MnAu4Zn3 (I4/mmm)

The starting structure is a calculated one from the Alexandria database (agm003561587).

We optimised the atoms and lattice with plane-wave PBEsol in VASP, keeping the symmetry. For comparison we relaxed it with the machine-learned potential MACE-MPA-0.

Computing times, on virtual CPUs of a shared Intel Xeon server
Method | k-points | One run
PBEsol (VASP) | 8×8×8 | not given
OFR2 (VASP) | 8×8×8 | not given
r2SCAN (VASP) | 8×8×8 | not given
MACE-MPA-0 | n/a | under 1 s on 1 CPU
PBEsol+DMFT (w2dynamics) | 8×8×8 | 5.5 min on 8 CPUs
One run is the wall time to compute the 8-atom cell from scratch, at fixed geometry with those k-points, plus any analysis of its bands, orbitals and charges, which differs between methods. DMFT's k-points and times are for primitive cells, which can have fewer atoms, and one run covers its bands and all the iterations of its loop.

The formation energy's elemental references include antiferromagnetic fcc Mn. The anisotropy is the energy with the spins across an axis, as a mean over such directions, less that with them along it. Here that axis is the crystal's main axis of symmetry. It is the spin-orbit part alone, with no dipolar or shape energy, for a perfectly ordered crystal at 0 K, from the magnetic force theorem on a finer k-mesh than the one listed (in the first method, 15×15×15). In tests on 17 metals, PBEsol gave the measured sign for 16, but came within a factor of two for only 10. Bulk MnAu4Zn3 was computed with parallel spins. At its relaxed geometry under PBEsol, one antiparallel start ends about 40 meV per magnetic atom higher, and no other order was tried.

Property | PBEsol | MACE-MPA-0
Formation energy (eV/atom) | −0.168 | −0.183
Spin moment per atom (μB) | 0.49 | n/a
Volume per atom (Å³) | 15.38 | 16.32
Magnetocrystalline anisotropy (positive for an easy axis), in meV/atom | −0.223 | n/a

It has no band gap in PBEsol. Dynamical mean-field theory (PBEsol+DMFT in w2dynamics; U = 6 eV and J = 0.76 eV on Mn d) describes the paramagnet at 600 K. Such results depend on U and J. The paramagnet is a metal whose carriers scatter strongly off the large moments of Mn, so no mass enhancement is given. It has unscreened d moments of up to 3.6 μB.

At 0 K, MACE-MPA-0 finds no imaginary vibration in a supercell of 32 atoms.

The crystal is tetragonal (I4/mmm). Its primitive cell in POSCAR format:
MnAu4Zn3
1.0
0 -4.47 0
-4.47 0 0
2.235 -2.235 -6.1579
Mn Zn Au
1 3 4
Direct
0 0 0
0.5 0.5 0
0.248 0.752 0.504
0.752 0.248 0.496
0.6255 0.8745 0.7489
0.3745 0.1255 0.2511
0.1255 0.3745 0.7489
0.8745 0.6255 0.2511